Relaxed structures: Hf2ZrSnO8

A uniaxial stress strained Hf2ZrSnO8 along [001]. Positive strain is tensile. Indices refer to the conventional cell of the ordered crystal (P1). The atoms and the rest of the lattice relaxed, so that the only stress is the imposed one.

Hf2ZrSnO8 (P1), relaxed in vdW-DF-C09 (SIESTA):
12
Lattice="-0.6641 0.0706 -5.1025 0.0337 5.1221 -0.0725 5.3988 -0.0024 -0.0234" pbc="T T T"
O 4.182 4.19 -4.924
O 1.441 3.598 -4.777
Sn 2.535 5.072 -3.882
Hf -0.274 2.808 -3.776
O 1.149 1.183 -2.808
O 3.879 1.405 -2.817
O 3.521 3.937 -2.398
O 0.752 3.728 -2.234
Hf 5.04 0.206 -1.444
Zr 2.321 2.431 -1.448
O 3.38 1.051 -0.375
O 0.683 1.532 -0.307

Hf2ZrSnO8 (P1), +0.8% uniaxial strain along [001], relaxed in PBEsol (VASP):
12
Lattice="-0.6815 0.073 -5.0725 0.0362 5.0868 -0.0753 5.4073 0.0005 -0.0061" pbc="T T T"
O 4.189 4.19 -4.867
O 1.45 3.58 -4.728
Sn 2.554 5.039 -3.854
Hf -0.274 2.8 -3.75
O 1.157 1.158 -2.797
O 3.882 1.393 -2.802
O 3.512 3.912 -2.383
O 0.733 3.698 -2.204
Hf 5.034 0.214 -1.425
Zr 2.311 2.411 -1.433
O 3.361 1.024 -0.367
O 0.662 1.541 -0.314

Hf2ZrSnO8 (P1), +0.8% uniaxial strain along [001], relaxed in r2SCAN (VASP):
12
Lattice="-0.6608 0.0728 -5.0869 0.0317 5.0766 -0.075 5.4377 -0.0049 -0.0324" pbc="T T T"
O 4.208 4.161 -4.9
O 1.464 3.597 -4.748
Sn 2.592 5.043 -3.889
Hf -0.255 2.78 -3.781
O 1.2 1.146 -2.813
O 3.938 1.382 -2.841
O 3.5 3.919 -2.4
O 0.708 3.672 -2.208
Hf 5.068 0.198 -1.45
Zr 2.331 2.415 -1.444
O 3.409 1.045 -0.377
O 0.688 1.51 -0.315

Hf2ZrSnO8 (P1), +0.8% uniaxial strain along [001], relaxed in vdW-DF-C09 (SIESTA):
12
Lattice="-0.6626 0.0698 -5.0963 0.0353 5.1037 -0.0721 5.4418 -0.0011 -0.031" pbc="T T T"
O 4.206 4.163 -4.929
O 1.441 3.602 -4.779
Sn 2.564 5.056 -3.885
Hf -0.269 2.792 -3.778
O 1.173 1.178 -2.806
O 3.926 1.399 -2.821
O 3.539 3.928 -2.394
O 0.745 3.707 -2.229
Zr 2.343 2.425 -1.451
Hf 5.083 0.206 -1.448
O 3.428 1.069 -0.372
O 0.708 1.509 -0.302

Hf2ZrSnO8 (P1), +1.6% uniaxial strain along [001], relaxed in PBEsol (VASP):
12
Lattice="-0.6804 0.0713 -5.066 0.0368 5.0703 -0.0737 5.4502 0.0006 -0.0132" pbc="T T T"
O 4.217 4.167 -4.867
O 1.456 3.578 -4.726
Sn 2.582 5.024 -3.855
Hf -0.27 2.786 -3.75
O 1.18 1.153 -2.794
O 3.927 1.386 -2.807
O 3.53 3.902 -2.378
O 0.727 3.68 -2.198
Hf 5.076 0.214 -1.429
Zr 2.331 2.405 -1.434
O 3.403 1.036 -0.368
O 0.681 1.523 -0.311

Hf2ZrSnO8 (P1), +1.6% uniaxial strain along [001], relaxed in r2SCAN (VASP):
12
Lattice="-0.6551 0.0688 -5.082 0.0309 5.059 -0.0711 5.481 -0.0064 -0.0447" pbc="T T T"
O 4.24 4.133 -4.9
O 1.476 3.589 -4.747
Sn 2.624 5.025 -3.891
Hf -0.243 2.76 -3.784
O 3.989 1.372 -2.852
O 1.228 1.142 -2.817
O 3.513 3.908 -2.391
O 0.699 3.653 -2.202
Hf 5.108 0.193 -1.459
Zr 2.35 2.408 -1.446
O 3.45 1.054 -0.383
O 0.706 1.492 -0.315

Hf2ZrSnO8 (P1), +1.6% uniaxial strain along [001], relaxed in vdW-DF-C09 (SIESTA):
12
Lattice="-0.6596 0.0679 -5.0896 0.0361 5.0857 -0.0706 5.4851 -0.0008 -0.0403" pbc="T T T"
O 4.234 4.137 -4.93
O 1.446 3.601 -4.781
Sn 2.593 5.04 -3.889
Hf -0.263 2.774 -3.781
O 1.198 1.172 -2.805
O 3.974 1.392 -2.826
O 3.554 3.919 -2.388
O 0.737 3.686 -2.225
Hf 5.126 0.205 -1.454
Zr 2.364 2.418 -1.453
O 3.475 1.085 -0.372
O 0.731 1.488 -0.3

Hf2ZrSnO8 (P1), +2.4% uniaxial strain along [001], relaxed in PBEsol (VASP):
12
Lattice="-0.6774 0.0686 -5.0607 0.0366 5.0538 -0.0713 5.4931 0 -0.0225" pbc="T T T"
O 4.246 4.142 -4.868
O 1.464 3.574 -4.725
Sn 2.611 5.008 -3.857
Hf -0.262 2.77 -3.752
O 1.205 1.148 -2.795
O 3.975 1.378 -2.815
O 3.545 3.892 -2.371
O 0.719 3.662 -2.192
Hf 5.117 0.211 -1.436
Zr 2.35 2.398 -1.436
O 3.444 1.046 -0.371
O 0.699 1.506 -0.31

Hf2ZrSnO8 (P1), +2.4% uniaxial strain along [001], relaxed in r2SCAN (VASP):
12
Lattice="-0.6394 0.0611 -5.0804 0.0292 5.0382 -0.0636 5.5243 -0.009 -0.0682" pbc="T T T"
O 4.282 4.097 -4.903
O 1.499 3.574 -4.749
Sn 2.662 5.004 -3.899
Hf -0.214 2.725 -3.795
O 4.049 1.362 -2.875
O 1.265 1.138 -2.83
O 3.515 3.903 -2.376
O 0.687 3.628 -2.197
Hf 5.146 0.179 -1.478
Zr 2.371 2.4 -1.453
O 3.495 1.064 -0.395
O 0.729 1.467 -0.322

Hf2ZrSnO8 (P1), +2.4% uniaxial strain along [001], relaxed in vdW-DF-C09 (SIESTA):
12
Lattice="-0.6577 0.0651 -5.0829 0.0361 5.0699 -0.0679 5.5283 -0.0011 -0.0487" pbc="T T T"
O 4.267 4.117 -4.926
O 1.457 3.593 -4.777
Sn 2.621 5.024 -3.889
Hf -0.256 2.758 -3.781
O 1.221 1.167 -2.805
O 4.021 1.385 -2.833
O 3.57 3.91 -2.379
O 0.731 3.669 -2.218
Hf 5.167 0.202 -1.46
Zr 2.382 2.411 -1.454
O 3.514 1.093 -0.375
O 0.746 1.474 -0.3

Hf2ZrSnO8 (P1), +2.4% uniaxial strain along [001], other dimensions held, relaxed in PBEsol (VASP):
12
Lattice="-0.6984 0.0739 -5.0788 0.0363 5.104 -0.0759 5.4931 0.0001 0.0002" pbc="T T T"
O 4.245 4.207 -4.863
O 1.459 3.598 -4.733
Sn 2.597 5.054 -3.859
Hf -0.283 2.815 -3.76
O 1.196 1.158 -2.793
O 3.966 1.395 -2.804
O 3.543 3.924 -2.377
O 0.715 3.705 -2.203
Hf 5.113 0.219 -1.42
Zr 2.341 2.416 -1.431
O 3.42 1.032 -0.368
O 0.673 1.544 -0.316

Hf2ZrSnO8 (P1), +2.4% uniaxial strain along [001], other dimensions held, relaxed in r2SCAN (VASP):
12
Lattice="-0.6794 0.0759 -5.0928 0.0327 5.0933 -0.0779 5.524 -0.0045 -0.0246" pbc="T T T"
O 4.266 4.181 -4.894
O 1.475 3.615 -4.753
Sn 2.636 5.058 -3.893
Hf -0.262 2.796 -3.791
O 1.242 1.152 -2.813
O 4.025 1.381 -2.845
O 3.53 3.929 -2.393
O 0.691 3.684 -2.209
Hf 5.144 0.205 -1.442
Zr 2.36 2.421 -1.441
O 3.462 1.05 -0.378
O 0.695 1.518 -0.32

Hf2ZrSnO8 (P1), +2.4% uniaxial strain along [001], other dimensions held, relaxed in vdW-DF-C09 (SIESTA):
12
Lattice="-0.6807 0.0705 -5.1023 0.0346 5.1221 -0.0724 5.5282 -0.0024 -0.0237" pbc="T T T"
O 4.272 4.189 -4.916
O 1.46 3.609 -4.779
Sn 2.607 5.07 -3.885
Hf -0.276 2.809 -3.784
O 1.207 1.181 -2.807
O 4.007 1.4 -2.827
O 3.575 3.937 -2.384
O 0.733 3.72 -2.226
Hf 5.16 0.211 -1.443
Zr 2.37 2.429 -1.448
O 3.471 1.063 -0.382
O 0.706 1.524 -0.31
